Relaxed structures: Sr4Sb2O

Films of Sr4Sb2O with (100) faces were cut to different thicknesses. Each has the bulk's composition, and bare surfaces. Indices refer to the conventional cell of the ordered crystal (I4/mmm). The in-plane lattice was held at the bulk's, and all atoms relaxed.

The (100) surface of Sr4Sb2O (I4/mmm), 4.9 Å film, relaxed in PBEsol (Quantum ESPRESSO):
14
Lattice="17.0927 0 0 0 4.9262 0 0 0 15.4691" pbc="T T F"
Sr 8.546 0 6.174
Sb 6.165 2.463 6.581
Sb 10.927 2.463 6.581
Sr 0 0 6.684
O 0 2.463 6.828
Sr 2.838 2.463 6.929
Sr 14.255 2.463 6.929
Sr 5.709 0 8.541
Sr 11.384 0 8.541
O 8.546 0 8.641
Sr 8.546 2.463 8.786
Sb 2.381 0 8.888
Sb 14.712 0 8.888
Sr 0 2.463 9.296

The (100) surface of Sr4Sb2O (I4/mmm), 7.4 Å film, relaxed in PBEsol (Quantum ESPRESSO):
21
Lattice="17.0927 0 0 0 4.9262 0 0 0 17.9382" pbc="T T F"
Sr 0 0 6.324
Sr 8.546 0 6.311
O 0 2.463 6.549
Sb 6.197 2.463 6.62
Sb 10.896 2.463 6.62
Sr 3.05 2.463 6.82
Sr 14.043 2.463 6.82
Sb 2.311 0 8.969
Sr 5.902 0 8.969
O 8.546 0 8.969
Sr 11.19 0 8.969
Sb 14.781 0 8.969
Sr 0 2.463 8.969
Sr 8.546 2.463 8.969
Sr 3.05 2.463 11.118
Sr 14.043 2.463 11.118
Sb 6.197 2.463 11.319
Sb 10.896 2.463 11.319
O 0 2.463 11.39
Sr 0 0 11.614
Sr 8.546 0 11.627

The (100) surface of Sr4Sb2O (I4/mmm), 9.9 Å film, relaxed in PBEsol (Quantum ESPRESSO):
28
Lattice="17.0927 0 0 0 4.9262 0 0 0 20.4074" pbc="T T F"
Sr 8.546 0 6.29
Sr 0 0 6.446
O 0 2.463 6.542
Sb 6.183 2.463 6.673
Sb 10.909 2.463 6.673
Sr 3.041 2.463 6.882
Sr 14.052 2.463 6.882
Sb 2.328 0 8.881
Sr 5.787 0 8.88
O 8.546 0 8.938
Sr 11.306 0 8.88
Sb 14.765 0 8.881
Sr 8.546 2.463 8.876
Sr 0 2.463 8.995
Sr 8.546 0 11.412
Sr 0 0 11.531
O 0 2.463 11.47
Sr 2.76 2.463 11.528
Sb 6.218 2.463 11.527
Sb 10.874 2.463 11.527
Sr 14.333 2.463 11.528
Sr 5.506 0 13.526
Sr 11.587 0 13.526
Sb 2.363 0 13.735
Sb 14.73 0 13.735
O 8.546 0 13.866
Sr 8.546 2.463 13.961
Sr 0 2.463 14.118

The (100) surface of Sr4Sb2O (I4/mmm), 12.3 Å film, relaxed in PBEsol (Quantum ESPRESSO):
35
Lattice="17.0927 0 0 0 4.9262 0 0 0 22.8765" pbc="T T F"
Sr 8.546 0 6.255
Sr 0 0 6.412
O 0 2.463 6.557
Sb 6.196 2.463 6.597
Sb 10.897 2.463 6.597
Sr 3.095 2.463 6.893
Sr 13.998 2.463 6.893
Sr 5.857 0 8.923
O 8.546 0 8.905
Sr 11.236 0 8.923
Sr 8.546 2.463 8.883
Sb 2.339 0 8.957
Sb 14.753 0 8.957
Sr 0 2.463 8.966
Sr 0 0 11.438
Sr 8.546 0 11.438
O 0 2.463 11.438
Sr 2.969 2.463 11.438
Sb 6.206 2.463 11.438
Sb 10.886 2.463 11.438
Sr 14.124 2.463 11.438
Sb 2.339 0 13.92
Sb 14.753 0 13.92
Sr 0 2.463 13.911
Sr 5.857 0 13.953
O 8.546 0 13.971
Sr 11.236 0 13.953
Sr 8.546 2.463 13.993
Sr 3.095 2.463 15.984
Sr 13.998 2.463 15.984
O 0 2.463 16.319
Sb 6.196 2.463 16.28
Sb 10.897 2.463 16.28
Sr 0 0 16.465
Sr 8.546 0 16.622
